Magnetic moments of CaFeNbO5 (Cc)

The starting structure is that of CaAlTaO5 (Cc), with Al replaced by Fe, and Ta replaced by Nb.

VASP relaxed the atoms and the lattice in PBE+U, with PBE PAW potentials (O, Ca_pv, Fe_pv, Nb_pv), a 520 eV cutoff, Gaussian smearing of 0.05 eV, U = 5.3 eV on Fe d and 5×5×3 k-points along the computed cell's own vectors. r2SCAN was run once at that geometry, with no U, from the same starting spins. The spins are collinear and spin–orbit coupling is left out, so no moment has an orbital part. An atom's moment is the part within a sphere round it, so the atoms' moments needn't add up to the cell's. In a test, such moments on V to Ni lay typically 0.2 to 0.4 μB from measured ordered moments. In a test, a search of spin orders like the one below ended with antiparallel spins for three in four known antiferromagnets, and with parallel ones for seven in eight ferromagnets.

Computing times, on virtual CPUs of a shared Intel Xeon server
Method | k-points | Work | Runs | Total CPU time
PBE+U (VASP) | 5×5×3 | 1 cell of 16 atoms, relaxed | 5 | 70 min
r2SCAN (VASP) | 5×5×3 | 1 cell of 16 atoms, fixed geometry | 1 | 61 min
A total includes any relaxation, mostly from another method's geometry, and further runs for band edges, spin states, other properties or references, whose cells and meshes can differ.

A machine-learned potential finds that the relaxed structure, once disturbed, distorts and gains about 8 meV per atom or more. The PBE+U formation energy is against the pure elements, each relaxed by the same method but with no U on Fe. It includes the fitted corrections of Wang et al. (2021) that the Materials Project uses: −0.687 eV for each O and −2.256 eV for each Fe. In a test on known compounds, such values lay typically 0.05 eV per atom from measured enthalpies, and over 0.18 in one case of ten. It doesn't show whether the crystal is stable against other compounds.

The crystal is monoclinic (Cc). Its 16-atom cell in POSCAR format:
CaFeNbO5
1.0
3.4444 -4.6153 -0.0268
3.4444 4.6153 -0.0268
-3.2057 0 6.9788
O Ca Fe Nb
10 2 2 2
Direct
0.9285 0.0779 0.7507
0.0779 0.9285 0.2507
0.3559 0.2574 0.0807
0.7507 0.6379 0.4164
0.6379 0.7507 0.9164
0.2574 0.3559 0.5807
0.6907 0.0819 0.3853
0.9028 0.3077 0.102
0.3077 0.9028 0.602
0.0819 0.6907 0.8853
0.6692 0.3308 0.7721
0.3308 0.6692 0.2721
0.6818 0.309 0.2465
0.309 0.6818 0.7465
0.9928 0.0049 0.518
0.0049 0.9928 0.018

Spin moments in μB, in the same order of atoms:
PBE+U: 0.01 −0.01 0.12 0.12 −0.12 −0.12 0.10 0.11 −0.11 −0.10 0.00 0.00 4.21 −4.21 0.00 0.00
r2SCAN: 0.02 −0.02 0.16 0.16 −0.16 −0.16 0.13 0.15 −0.15 −0.13 0.00 0.00 3.99 −3.99 0.00 0.00

Property | Method and value
Net spin moment of the 16-atom cell | PBE+U gives 0.00 μB, r2SCAN gives 0.00 μB
Formation energy | PBE+U gives −2.756 eV/atom
Volume | PBE+U gives 13.82 Å³ per atom

In PBE+U the state given has antiparallel spins that cancel, and a gap at the computed k-points. Its spins started with sizes of 5 μB on Fe. The crystal was first relaxed from a start with parallel spins, and one other pattern of signs was then tried at that geometry. That lay 12 meV per atom of Fe below the first state, so it was relaxed in its turn and is the one given. The first had parallel spins, with a net moment of 10.00 μB for this cell. An order that wasn't tried may lie lower. The relaxation kept the symmetry of the atoms and their starting spins. Any distortions of under 0.02 Å were then averaged out.